Hexagonal SrRhZn from first principles

The starting structure is a calculated one from the Alexandria database (agm003159944).

The geometry is from r2SCAN (our DFT code, 500 eV cutoff) under symmetry constraints. Values from the hybrid HSE06 (our DFT code) follow a separate relaxation.

Computing times, on virtual CPUs of a shared Intel Xeon server
Method | k-points | One run
r2SCAN (our DFT code) | 11×11×9 | 63 s on 1 CPU
mBEEF (VASP) | 11×11×9 | not given
MS2 (GPAW) | 11×11×9 | not given
HSE06 (our DFT code) | 9×9×7 | 1.7 min on 4 CPUs
HSEsol (our DFT code) | 9×9×7 | 1.7 min on 4 CPUs
PBEsol+DMFT (w2dynamics) | 18×18×14 | not given
One run is the wall time to compute the 3-atom cell from scratch, at fixed geometry with those k-points, plus any analysis of its bands, orbitals and charges, which differs between methods. DMFT's k-points and times are for primitive cells, which can have fewer atoms, and one run covers its bands and all the iterations of its loop.

The plasma energy is the unscreened one, from the bands' slopes on the Fermi surface, which was sampled on a fine grid of its own, and not on the k-mesh. It is not the plasmon's energy, which is shifted by transitions between bands. Among metals that have been measured, Drude fits to optical data mostly come within 10% of such values for simple and noble metals. They are up to about 40% lower for transition metals and their compounds, and lower still for strongly correlated ones. The mean over directions is a root mean square, and can be far from the value in any one direction: here the values in the basal plane and along c differ by a factor of up to 1.8. The resistivity is only the part that phonons cause in a perfect, ordered crystal, by the Boltzmann equation with harmonic phonons and no thermal expansion. In tests, half of 74 compounds measured 1.1 to 2 times r2SCAN's value, or 1.2 to 2.1 times PBEsol's, in part from their defects. A quarter measured more, carbides often several times as much, and a few about a third less than was computed. The mean over directions is the inverse of the mean conductivity, and is near a polycrystal's value. HSE06 tends to make a metal's bands too wide and its moments too large, so a GGA is often nearer to measurement.

Formation energy (eV/atom): r2SCAN gives −0.365, HSE06 gives −0.379
Volume per atom (Å³): r2SCAN gives 23.04, HSE06 gives 23.29
Resistivity from phonons at 300 K (mean over directions), in μΩ cm: r2SCAN gives 8.30
Drude plasma energy (mean over directions), in eV: r2SCAN gives 4.63

It has no band gap in r2SCAN. It has none in HSE06 or HSEsol either. AM05 in the program VASP disagrees on the formation energy, giving −0.203 eV/atom. Local-orbital vdW-DF in the program SIESTA disagrees on the formation energy, giving −0.516 eV/atom. Dynamical mean-field theory (PBEsol+DMFT in w2dynamics; U = 4.5 eV and J = 0.67 eV on Rh d) describes the paramagnet at 600 K. Such results depend on U and J. The paramagnet is a Fermi liquid. It has a mass enhancement of 1.1 and no large unscreened d moment.

At 0 K, r2SCAN finds no imaginary vibration in a supercell of 144 atoms.

The crystal is hexagonal (P-6m2). Its primitive cell in JSON:
{"lattice_angstrom": [[4.2562, 0.0, 0.0], [-2.1281, 3.686, 0.0], [0.0, 0.0, 4.4061]], "species": ["Zn", "Sr", "Rh"], "fractional": [[0.6667, 0.3333, 0.5], [0.0, 0.0, 0.0], [0.3333, 0.6667, 0.5]]}